Relaxed structures: CuSnSb2

One point defect at a time was put into CuSnSb2: Cu vacancy; Sn vacancy; Sb vacancy. The perfect cell has 32 atoms. Its lattice was held, and the atoms relaxed.

A neutral Cu vacancy in CuSnSb2 (I-42d), 32-atom cell, relaxed in PBEsol:
{"group": "I-4", "cell": {"a": 8.69, "c": 24.552}, "sites": [["Cu", "2a", 0, 0, 0], ["Cu", "2b", 0, 0, 0.5], ["Cu", "2d", 0, 0.5, 0.75], ["Cu", "8g", 0.2378, 0.7426, 0.3715], ["Sb", "8g", 0.0215, 0.7002, 0.3026], ["Sb", "8g", 0.0231, 0.2299, 0.0619], ["Sb", "8g", 0.025, 0.7284, 0.8128], ["Sb", "8g", 0.0264, 0.2204, 0.5662], ["Sn", "4e", 0, 0, 0.2519], ["Sn", "4f", 0, 0.5, 0.504], ["Sn", "8g", 0.2429, 0.2528, 0.3721]]}

A neutral Cu vacancy in CuSnSb2 (I-42d), 32-atom cell, relaxed in r2SCAN:
{"group": "I-4", "cell": {"a": 8.757, "c": 24.641}, "sites": [["Cu", "2a", 0, 0, 0], ["Cu", "2b", 0, 0, 0.5], ["Cu", "2d", 0, 0.5, 0.75], ["Cu", "8g", 0.2431, 0.7453, 0.3727], ["Sb", "8g", 0.0217, 0.7103, 0.3059], ["Sb", "8g", 0.0218, 0.23, 0.0621], ["Sb", "8g", 0.0222, 0.7297, 0.8125], ["Sb", "8g", 0.024, 0.2231, 0.5651], ["Sn", "4e", 0, 0, 0.252], ["Sn", "4f", 0, 0.5, 0.5029], ["Sn", "8g", 0.2441, 0.2521, 0.3728]]}

A neutral Sn vacancy in CuSnSb2 (I-42d), 32-atom cell, relaxed in PBEsol:
{"group": "I-4", "cell": {"a": 8.69, "c": 24.552}, "sites": [["Cu", "4e", 0, 0, 0.2479], ["Cu", "4f", 0, 0.5, 0.0075], ["Cu", "8g", 0.2275, 0.2613, 0.8689], ["Sb", "8g", 0.0186, 0.717, 0.562], ["Sb", "8g", 0.022, 0.2261, 0.3128], ["Sb", "8g", 0.0291, 0.7347, 0.0691], ["Sb", "8g", 0.0307, 0.275, 0.7886], ["Sn", "2a", 0, 0, 0], ["Sn", "2b", 0, 0, 0.5], ["Sn", "2c", 0, 0.5, 0.25], ["Sn", "8g", 0.2267, 0.7495, 0.8679]]}

A neutral Sb vacancy in CuSnSb2 (I-42d), 32-atom cell, relaxed in PBEsol:
{"group": "C2", "cell": {"a": 12.29, "b": 12.29, "c": 13.728, "beta": 116.59}, "sites": [["Cu", "4c", 0.1142, 0.8894, 0.5747], ["Cu", "4c", 0.186, 0.4463, 0.6231], ["Cu", "4c", 0.1926, 0.1944, 0.1246], ["Cu", "4c", 0.1966, 0.6714, 0.1404], ["Sb", "2a", 0, 0.092, 0], ["Sb", "2a", 0, 0.586, 0], ["Sb", "2b", 0, 0.3353, 0.5], ["Sb", "4c", 0.1316, 0.5865, 0.729], ["Sb", "4c", 0.1417, 0.0381, 0.7272], ["Sb", "4c", 0.1541, 0.813, 0.255], ["Sb", "4c", 0.1731, 0.313, 0.2705], ["Sb", "4c", 0.2384, 0.541, 0.4834], ["Sb", "4c", 0.2437, 0.2888, 0.9837], ["Sn", "4c", 0.0488, 0.4438, 0.8559], ["Sn", "4c", 0.0621, 0.9354, 0.8758], ["Sn", "4c", 0.068, 0.179, 0.3803], ["Sn", "4c", 0.0697, 0.7352, 0.4099]]}

A neutral Sb vacancy in CuSnSb2 (I-42d), 32-atom cell, relaxed in r2SCAN:
{"group": "C2", "cell": {"a": 12.384, "b": 12.384, "c": 13.789, "beta": 116.68}, "sites": [["Cu", "4c", 0.1229, 0.894, 0.5776], ["Cu", "4c", 0.1837, 0.4446, 0.6254], ["Cu", "4c", 0.1925, 0.1925, 0.1246], ["Cu", "4c", 0.1965, 0.6733, 0.1386], ["Sb", "2a", 0, 0.0896, 0], ["Sb", "2a", 0, 0.5855, 0], ["Sb", "2b", 0, 0.3326, 0.5], ["Sb", "4c", 0.1295, 0.5855, 0.7308], ["Sb", "4c", 0.1406, 0.0399, 0.7302], ["Sb", "4c", 0.1529, 0.8123, 0.255], ["Sb", "4c", 0.1661, 0.312, 0.2662], ["Sb", "4c", 0.242, 0.543, 0.4918], ["Sb", "4c", 0.2445, 0.2907, 0.9859], ["Sn", "4c", 0.0505, 0.4438, 0.8586], ["Sn", "4c", 0.0609, 0.9352, 0.8753], ["Sn", "4c", 0.065, 0.1806, 0.3771], ["Sn", "4c", 0.0728, 0.7306, 0.4095]]}
